Relaxed structures: CoAuSi2

Films of CoAuSi2 with (100) faces were cut to different thicknesses. Each has the bulk's composition, and bare surfaces. Indices refer to the conventional cell of the ordered crystal (Pmn21). The in-plane lattice was held at the bulk's, and all atoms relaxed.

The (100) surface of CoAuSi2 (Pmn21), 3.5 Å film, relaxed in PBE (VASP):
8
Lattice="5.4835 0 0 0 5.9448 0 0 0 14.759" pbc="T T F"
Au 1.191 1.031 6.196
Si 0.166 3.293 6.49
Co 4.187 1.68 6.94
Si 2.477 2.914 7.316
Si 3.006 5.886 7.443
Co 1.297 4.652 7.819
Si 5.318 0.32 8.269
Au 4.292 4.004 8.563
